Relaxed structures: Nb2WSi6

The amount of Al in Nb2WSi6 was varied, by putting it in place of one Si atom (next to 2 Nb, 9 Si and 3 W) in cells of 72, 36 and 9 atoms. In each cell the atoms and the lattice relaxed.

Nb2WSi6 (C222), relaxed in LDA (VASP):
{"group": "C222", "cell": {"a": 4.689, "b": 8.18, "c": 6.499}, "sites": [["Nb", "4k", 0.25, 0.25, 0.6668], ["Si", "4g", 0, 0.3386, 0], ["Si", "8l", 0.2405, 0.4207, 0.3317], ["W", "2a", 0, 0, 0]]}

Nb2WSi6 (C222), relaxed in MS1 (VASP):
{"group": "C222", "cell": {"a": 4.717, "b": 8.241, "c": 6.523}, "sites": [["Nb", "4k", 0.25, 0.25, "2/3"], ["Si", "4g", 0, 0.339, 0], ["Si", "8l", 0.2396, 0.4213, 0.3314], ["W", "2a", 0, 0, 0]]}

Nb2WSi6 (C222), relaxed in HSE12s (our DFT code):
{"group": "C222", "cell": {"a": 4.704, "b": 8.219, "c": 6.497}, "sites": [["Nb", "4k", 0.25, 0.25, 0.6666], ["Si", "4g", 0, 0.3392, 0], ["Si", "8l", 0.2396, 0.4214, 0.3317], ["W", "2a", 0, 0, 0]]}

Al substituting for Si (next to 2 Nb, 9 Si and 3 W) in Nb2WSi6 (C222), 2.08% Al, relaxed in r2SCAN (our DFT code):
{"group": "C2", "cell": {"a": 13.082, "b": 16.503, "c": 11.486, "beta": 124.69}, "sites": [["Al", "2b", 0, 0.7934, 0.5], ["Nb", "4c", 0.0209, 0.7499, 0.8752], ["Nb", "4c", 0.021, 0.2497, 0.8752], ["Nb", "4c", 0.1044, 0.0002, 0.3751], ["Nb", "4c", 0.1046, 0.4999, 0.3747], ["Nb", "4c", 0.1454, 0.5, 0.1248], ["Nb", "4c", 0.1459, 0.9999, 0.1251], ["Nb", "4c", 0.2286, 0.25, 0.6249], ["Nb", "4c", 0.2343, 0.7493, 0.627], ["Si", "2b", 0, 0.2951, 0.5], ["Si", "2b", 0, 0.4558, 0.5], ["Si", "2b", 0, 0.9552, 0.5], ["Si", "4c", 0.0189, 0.5861, 0.8692], ["Si", "4c", 0.0193, 0.0857, 0.8699], ["Si", "4c", 0.0241, 0.9141, 0.8807], ["Si", "4c", 0.0246, 0.4142, 0.8803], ["Si", "4c", 0.0992, 0.1638, 0.3689], ["Si", "4c", 0.1007, 0.6652, 0.3713], ["Si", "4c", 0.1056, 0.8359, 0.3799], ["Si", "4c", 0.1056, 0.3364, 0.3807], ["Si", "4c", 0.1242, 0.7064, 0.7472], ["Si", "4c", 0.1248, 0.545, 0.7499], ["Si", "4c", 0.1253, 0.2051, 0.7504], ["Si", "4c", 0.1254, 0.0445, 0.7505], ["Si", "4c", 0.1437, 0.3359, 0.1196], ["Si", "4c", 0.1442, 0.8357, 0.1194], ["Si", "4c", 0.1494, 0.6641, 0.1304], ["Si", "4c", 0.1498, 0.1639, 0.1305], ["Si", "4c", 0.2236, 0.9131, 0.6187], ["Si", "4c", 0.2256, 0.4141, 0.6194], ["Si", "4c", 0.2312, 0.086, 0.6306], ["Si", "4c", 0.2314, 0.5858, 0.6305], ["Si", "4c", 0.25, 0.4553, 0.9998], ["Si", "4c", 0.25, 0.2949, 0.0002], ["W", "2b", 0, 0.1246, 0.5], ["W", "2b", 0, 0.6227, 0.5], ["W", "4c", 0.125, 0.3751, 0.7499], ["W", "4c", 0.1263, 0.8763, 0.7533], ["W", "4c", 0.2498, 0.6251, 0.9998]]}

Al substituting for Si (next to 2 Nb, 9 Si and 3 W) in Nb2WSi6 (C222), 2.08% Al, relaxed in PBEsol (our DFT code):
{"group": "C2", "cell": {"a": 13.072, "b": 16.421, "c": 11.458, "beta": 124.75}, "sites": [["Al", "2b", 0, 0.7932, 0.5], ["Nb", "4c", 0.021, 0.7499, 0.8752], ["Nb", "4c", 0.021, 0.2497, 0.8751], ["Nb", "4c", 0.1043, 0.0003, 0.3751], ["Nb", "4c", 0.1045, 0.4999, 0.3747], ["Nb", "4c", 0.1455, 0.5, 0.1248], ["Nb", "4c", 0.146, 0.9999, 0.1251], ["Nb", "4c", 0.2286, 0.25, 0.6249], ["Nb", "4c", 0.2341, 0.7494, 0.6271], ["Si", "2b", 0, 0.2946, 0.5], ["Si", "2b", 0, 0.456, 0.5], ["Si", "2b", 0, 0.9557, 0.5], ["Si", "4c", 0.0191, 0.5857, 0.8697], ["Si", "4c", 0.0195, 0.0853, 0.8704], ["Si", "4c", 0.0238, 0.9145, 0.8802], ["Si", "4c", 0.0243, 0.4146, 0.8798], ["Si", "4c", 0.0995, 0.1642, 0.3695], ["Si", "4c", 0.1009, 0.6656, 0.3717], ["Si", "4c", 0.1054, 0.3359, 0.3802], ["Si", "4c", 0.1054, 0.8355, 0.3795], ["Si", "4c", 0.1244, 0.7067, 0.7475], ["Si", "4c", 0.1248, 0.5446, 0.7499], ["Si", "4c", 0.1253, 0.2056, 0.7503], ["Si", "4c", 0.1253, 0.0442, 0.7505], ["Si", "4c", 0.1439, 0.3354, 0.1201], ["Si", "4c", 0.1443, 0.8353, 0.12], ["Si", "4c", 0.1491, 0.6645, 0.1299], ["Si", "4c", 0.1494, 0.1644, 0.1299], ["Si", "4c", 0.2242, 0.9136, 0.6194], ["Si", "4c", 0.226, 0.4145, 0.62], ["Si", "4c", 0.231, 0.0856, 0.63], ["Si", "4c", 0.2312, 0.5854, 0.63], ["Si", "4c", 0.2499, 0.4557, 0.9998], ["Si", "4c", 0.25, 0.7944, 0.9998], ["W", "2b", 0, 0.1246, 0.5], ["W", "2b", 0, 0.6227, 0.5], ["W", "4c", 0.125, 0.3751, 0.7499], ["W", "4c", 0.1263, 0.8763, 0.7533], ["W", "4c", 0.2498, 0.6251, 0.9998]]}

Al substituting for Si (next to 2 Nb, 9 Si and 3 W) in Nb2WSi6 (C222), 2.08% Al, relaxed in HSE12s (our DFT code):
{"group": "C2", "cell": {"a": 13.012, "b": 16.453, "c": 11.437, "beta": 124.64}, "sites": [["Al", "2b", 0, 0.7933, 0.5], ["Nb", "4c", 0.0207, 0.7499, 0.8751], ["Nb", "4c", 0.0208, 0.2497, 0.8752], ["Nb", "4c", 0.1046, 0.0003, 0.3751], ["Nb", "4c", 0.1048, 0.4999, 0.3746], ["Nb", "4c", 0.1452, 0.5, 0.1248], ["Nb", "4c", 0.1457, 0.9999, 0.1251], ["Nb", "4c", 0.2287, 0.2499, 0.6249], ["Nb", "4c", 0.2345, 0.7494, 0.6269], ["Si", "2b", 0, 0.295, 0.5], ["Si", "2b", 0, 0.4561, 0.5], ["Si", "2b", 0, 0.9554, 0.5], ["Si", "4c", 0.0188, 0.5862, 0.8693], ["Si", "4c", 0.0192, 0.0857, 0.87], ["Si", "4c", 0.0239, 0.9141, 0.8807], ["Si", "4c", 0.0244, 0.4141, 0.8803], ["Si", "4c", 0.0993, 0.1638, 0.369], ["Si", "4c", 0.1009, 0.665, 0.3713], ["Si", "4c", 0.1057, 0.836, 0.38], ["Si", "4c", 0.1058, 0.3364, 0.3806], ["Si", "4c", 0.1242, 0.7066, 0.7472], ["Si", "4c", 0.1248, 0.5448, 0.7498], ["Si", "4c", 0.1253, 0.2054, 0.7504], ["Si", "4c", 0.1254, 0.0443, 0.7505], ["Si", "4c", 0.1437, 0.3359, 0.1197], ["Si", "4c", 0.1441, 0.8357, 0.1195], ["Si", "4c", 0.1492, 0.6641, 0.1303], ["Si", "4c", 0.1497, 0.1638, 0.1305], ["Si", "4c", 0.2239, 0.9131, 0.6189], ["Si", "4c", 0.2258, 0.414, 0.6194], ["Si", "4c", 0.2313, 0.086, 0.6305], ["Si", "4c", 0.2315, 0.5859, 0.6305], ["Si", "4c", 0.25, 0.7947, 0.9997], ["Si", "4c", 0.25, 0.9555, 0.0001], ["W", "2b", 0, 0.1245, 0.5], ["W", "2b", 0, 0.6227, 0.5], ["W", "4c", 0.125, 0.3751, 0.7499], ["W", "4c", 0.1262, 0.8763, 0.7533], ["W", "4c", 0.2499, 0.6251, 0.9998]]}

Al substituting for Si (next to 2 Nb, 9 Si and 3 W) in Nb2WSi6 (C222), 2.08% Al, relaxed in HSE06 (our DFT code):
{"group": "C2", "cell": {"a": 13.03, "b": 16.483, "c": 11.456, "beta": 124.63}, "sites": [["Al", "2b", 0, 0.7933, 0.5], ["Nb", "4c", 0.0207, 0.7499, 0.8751], ["Nb", "4c", 0.0208, 0.2497, 0.8753], ["Nb", "4c", 0.1046, 0.0003, 0.3751], ["Nb", "4c", 0.1048, 0.4999, 0.3746], ["Nb", "4c", 0.1451, 0.5001, 0.1248], ["Nb", "4c", 0.1457, 0.9999, 0.1251], ["Nb", "4c", 0.2287, 0.2499, 0.6249], ["Nb", "4c", 0.2345, 0.7494, 0.6269], ["Si", "2b", 0, 0.295, 0.5], ["Si", "2b", 0, 0.4561, 0.5], ["Si", "2b", 0, 0.9553, 0.5], ["Si", "4c", 0.0188, 0.5862, 0.8692], ["Si", "4c", 0.0192, 0.0858, 0.8699], ["Si", "4c", 0.0239, 0.9141, 0.8807], ["Si", "4c", 0.0244, 0.4141, 0.8803], ["Si", "4c", 0.0994, 0.1638, 0.3689], ["Si", "4c", 0.1009, 0.665, 0.3713], ["Si", "4c", 0.1057, 0.836, 0.38], ["Si", "4c", 0.1058, 0.3365, 0.3806], ["Si", "4c", 0.1242, 0.7065, 0.7472], ["Si", "4c", 0.1248, 0.5448, 0.7498], ["Si", "4c", 0.1253, 0.2053, 0.7504], ["Si", "4c", 0.1254, 0.0443, 0.7505], ["Si", "4c", 0.1436, 0.3359, 0.1197], ["Si", "4c", 0.144, 0.8358, 0.1194], ["Si", "4c", 0.1492, 0.6641, 0.1303], ["Si", "4c", 0.1496, 0.1638, 0.1305], ["Si", "4c", 0.224, 0.9131, 0.6189], ["Si", "4c", 0.2258, 0.414, 0.6194], ["Si", "4c", 0.2314, 0.086, 0.6305], ["Si", "4c", 0.2315, 0.5859, 0.6305], ["Si", "4c", 0.25, 0.7947, 0.9997], ["Si", "4c", 0.25, 0.4555, 0.9999], ["W", "2b", 0, 0.1245, 0.5], ["W", "2b", 0, 0.6227, 0.5], ["W", "4c", 0.125, 0.3752, 0.7499], ["W", "4c", 0.1262, 0.8764, 0.7533], ["W", "4c", 0.2499, 0.625, 0.9998]]}

Al substituting for Si (next to 2 Nb, 9 Si and 3 W) in Nb2WSi6 (C222), 4.17% Al, relaxed in r2SCAN (our DFT code):
36
Lattice="-4.7265 0 -6.5407 4.731 0 -6.5439 -4.7288 -8.2606 0.0016" pbc="T T T"
Si -3.483 -7.633 -10.935
Si -3.599 -4.769 -10.914
Si -1.122 -3.495 -10.933
Si -1.236 -0.637 -10.921
Nb -1.16 -2.079 -8.777
Si -5.968 -7.633 -8.688
Si -1.236 -7.617 -8.719
Nb -3.55 -6.196 -8.735
Si -5.852 -4.769 -8.71
Si -1.126 -4.778 -8.715
Si -3.583 -3.47 -8.701
Si 1.128 -3.495 -8.694
Si -3.494 -0.645 -8.709
Si 1.243 -0.637 -8.706
W -4.698 -8.238 -6.535
W -0.026 -8.238 -6.548
Si -7.091 -6.936 -6.54
Si -2.362 -6.925 -6.542
Si -4.727 -5.456 -6.544
Si 0.003 -5.456 -6.539
W -2.362 -4.17 -6.542
Si -4.697 -2.786 -6.534
Si -0.027 -2.786 -6.549
Al -2.362 -1.347 -6.542
Si 2.367 -1.319 -6.543
Si -3.488 -7.617 -4.364
Nb -5.914 -6.193 -4.355
Si -3.599 -4.778 -4.369
Si -1.141 -3.47 -4.382
Nb 1.187 -2.068 -4.367
Si -1.23 -0.645 -4.374
Nb -1.175 -6.196 -4.349
Nb -3.564 -2.079 -4.306
Nb -3.541 -6.193 -2.184
Nb -1.184 -2.068 -2.175
W -2.364 -4.132 0.001

Al substituting for Si (next to 2 Nb, 9 Si and 3 W) in Nb2WSi6 (C222), 4.17% Al, relaxed in PBEsol (our DFT code):
36
Lattice="-4.7113 0 -6.5354 4.7161 0 -6.5388 -4.7137 -8.2192 0.0017" pbc="T T T"
Si -3.478 -7.585 -10.924
Si -3.582 -4.753 -10.904
Si -1.124 -3.469 -10.923
Si -1.226 -0.642 -10.912
Nb -1.156 -2.068 -8.767
Si -5.942 -7.585 -8.684
Si -1.226 -7.571 -8.713
Nb -3.538 -6.165 -8.725
Si -5.838 -4.753 -8.704
Si -1.127 -4.761 -8.708
Si 1.131 -3.469 -8.688
Si -3.567 -3.447 -8.695
Si -3.488 -0.648 -8.703
Si 1.234 -0.642 -8.699
W -4.683 -8.197 -6.529
W -0.026 -8.197 -6.543
Si -7.068 -6.893 -6.535
Si -2.354 -6.886 -6.536
Si -4.712 -5.435 -6.539
Si 0.003 -5.435 -6.534
W -2.354 -4.15 -6.536
Si -4.685 -2.767 -6.528
Si -0.024 -2.767 -6.544
Al -2.354 -1.344 -6.536
Si 2.359 -1.322 -6.538
Si -3.483 -7.571 -4.36
Nb -5.895 -6.162 -4.353
Si -3.582 -4.761 -4.365
Si -1.142 -3.447 -4.378
Nb 1.183 -2.058 -4.364
Si -1.221 -0.648 -4.369
Nb -1.171 -6.165 -4.347
Nb -3.553 -2.068 -4.306
Nb -3.53 -6.162 -2.181
Nb -1.18 -2.058 -2.173
W -2.357 -4.11 0.001

Al substituting for Si (next to 2 Nb, 9 Si and 3 W) in Nb2WSi6 (C222), 4.17% Al, relaxed in HSE12s (our DFT code):
36
Lattice="-4.7081 0 -6.5078 4.7132 0 -6.5115 -4.7107 -8.2336 0.0018" pbc="T T T"
Si -3.471 -7.607 -10.878
Si -3.584 -4.753 -10.857
Si -1.117 -3.483 -10.876
Si -1.23 -0.635 -10.864
Si -1.232 -7.593 -8.678
Nb -3.537 -6.177 -8.693
Si -5.83 -4.753 -8.668
Si -1.121 -4.761 -8.673
Si -3.569 -3.462 -8.66
Si 1.125 -3.483 -8.652
Nb -1.157 -2.072 -8.735
Si -3.48 -0.642 -8.666
Si 1.237 -0.635 -8.665
Si -5.943 -7.607 -8.647
W -4.68 -8.21 -6.501
W -0.026 -8.21 -6.516
Si -7.063 -6.911 -6.507
Si -2.353 -6.899 -6.509
Si -4.708 -5.442 -6.511
Si 0.002 -5.442 -6.507
W -2.353 -4.157 -6.509
W -7.063 -4.119 -6.507
Si -4.679 -2.775 -6.501
Si -0.026 -2.775 -6.516
Al -2.353 -1.344 -6.509
Si 2.358 -1.317 -6.511
Si -1.136 -3.462 -4.358
Si -1.226 -0.642 -4.351
Si -3.473 -7.593 -4.34
Nb -5.891 -6.172 -4.331
Nb -1.169 -6.177 -4.325
Si -3.585 -4.761 -4.345
Nb -3.549 -2.072 -4.283
Nb 1.182 -2.062 -4.344
Nb -3.527 -6.172 -2.175
Nb -1.18 -2.062 -2.166

Al substituting for Si (next to 2 Nb, 9 Si and 3 W) in Nb2WSi6 (C222), 4.17% Al, relaxed in HSE06 (our DFT code):
36
Lattice="-4.7164 0 -6.5166 4.7217 0 -6.5204 -4.719 -8.2477 0.0019" pbc="T T T"
Si -3.477 -7.62 -10.892
Si -3.59 -4.762 -10.871
Si -1.119 -3.488 -10.891
Si -1.232 -0.637 -10.878
Si -5.953 -7.62 -8.66
Si -1.234 -7.606 -8.69
Nb -3.543 -6.187 -8.705
Si -5.84 -4.762 -8.68
Si -1.123 -4.77 -8.685
Si -3.576 -3.467 -8.672
Si 1.127 -3.488 -8.665
Nb -1.159 -2.076 -8.746
Si -3.485 -0.643 -8.678
Si 1.24 -0.637 -8.678
W -4.688 -8.223 -6.51
W -0.025 -8.223 -6.525
Si -7.076 -6.923 -6.516
Si -2.357 -6.911 -6.518
Si -4.716 -5.451 -6.519
Si 0.003 -5.451 -6.516
W -2.357 -4.164 -6.518
W -7.076 -4.127 -6.516
Si -4.688 -2.78 -6.51
Si -0.026 -2.78 -6.525
Al -2.357 -1.346 -6.518
Si 2.362 -1.319 -6.519
Si -3.591 -4.77 -4.35
Si -1.138 -3.467 -4.363
Nb 1.185 -2.065 -4.35
Si -1.228 -0.643 -4.357
Si -3.479 -7.606 -4.345
Nb -5.902 -6.183 -4.337
Nb -1.171 -6.187 -4.331
Nb -3.555 -2.076 -4.289
Nb -3.533 -6.183 -2.177
Nb -1.182 -2.065 -2.168

Al substituting for Si (next to 2 Nb, 9 Si and 3 W) in Nb2WSi6 (C222), 16.7% Al, relaxed in r2SCAN (our DFT code):
9
Lattice="4.7573 0 -0.0008 2.3787 4.1418 -0.0004 -0.0011 0 6.5856" pbc="T T T"
Si 2.379 1.38 0
Al 4.757 2.79 -0.001
W 2.379 4.139 0
Si 1.241 0.633 2.138
Si 5.881 3.51 2.175
Nb 3.542 2.058 2.259
Nb 1.215 2.058 4.326
Si 3.516 0.633 4.447
Si 3.632 3.51 4.409

Al substituting for Si (next to 2 Nb, 9 Si and 3 W) in Nb2WSi6 (C222), 16.7% Al, relaxed in PBEsol (our DFT code):
9
Lattice="4.7413 0 -0.0026 2.3706 4.1247 -0.0013 -0.0036 0 6.5737" pbc="T T T"
Si 2.371 1.375 -0.001
Al 4.741 2.775 -0.003
W 2.371 4.121 -0.001
Si 1.228 0.638 2.139
Si 5.867 3.488 2.171
Nb 3.53 2.05 2.25
Nb 1.208 2.05 4.321
Si 3.509 0.638 4.432
Si 3.612 3.488 4.398

Al substituting for Si (next to 2 Nb, 9 Si and 3 W) in Nb2WSi6 (C222), 16.7% Al, relaxed in LDA (VASP):
9
Lattice="4.7222 0 -0.0023 2.3611 4.1076 -0.0011 -0.0031 0 6.5477" pbc="T T T"
Si 2.361 1.371 -0.001
Al 4.722 2.763 -0.002
W 2.361 4.104 -0.001
Si 1.223 0.635 2.131
Nb 3.516 2.042 2.242
Si 5.843 3.473 2.161
Nb 1.203 2.042 4.304
Si 3.496 0.635 4.414
Si 3.598 3.473 4.382

Al substituting for Si (next to 2 Nb, 9 Si and 3 W) in Nb2WSi6 (C222), 16.7% Al, relaxed in MS1 (VASP):
9
Lattice="4.7552 0 -0.0019 2.3776 4.1398 -0.0009 -0.0026 0 6.5775" pbc="T T T"
Si 2.378 1.378 -0.001
Al 4.755 2.784 -0.002
W 2.378 4.135 -0.001
Si 1.233 0.637 2.138
Si 5.877 3.506 2.168
Nb 3.537 2.058 2.255
Nb 1.216 2.058 4.321
Si 3.52 0.637 4.438
Si 3.631 3.506 4.405

Al substituting for Si (next to 2 Nb, 9 Si and 3 W) in Nb2WSi6 (C222), 16.7% Al, relaxed in HSE12s (our DFT code):
9
Lattice="4.7389 0 -0.0002 2.3694 4.1268 -0.0001 -0.0003 0 6.5579" pbc="T T T"
Si 2.369 1.376 0
Al 4.739 2.776 0
W 2.369 4.122 0
Si 1.233 0.632 2.131
Si 5.857 3.497 2.167
Nb 3.524 2.051 2.252
Nb 1.215 2.051 4.306
Si 3.505 0.632 4.427
Si 3.62 3.497 4.391

Al substituting for Si (next to 2 Nb, 9 Si and 3 W) in Nb2WSi6 (C222), 16.7% Al, relaxed in HSE06 (our DFT code):
9
Lattice="4.7467 0 -0.0004 2.3734 4.1325 -0.0002 -0.0005 0 6.5679" pbc="T T T"
Si 2.373 1.376 0
Al 4.747 2.78 0
W 2.373 4.129 0
Si 1.235 0.634 2.134
Si 5.867 3.501 2.17
Nb 3.53 2.054 2.254
Nb 1.217 2.054 4.313
Si 3.511 0.634 4.433
Si 3.626 3.501 4.397
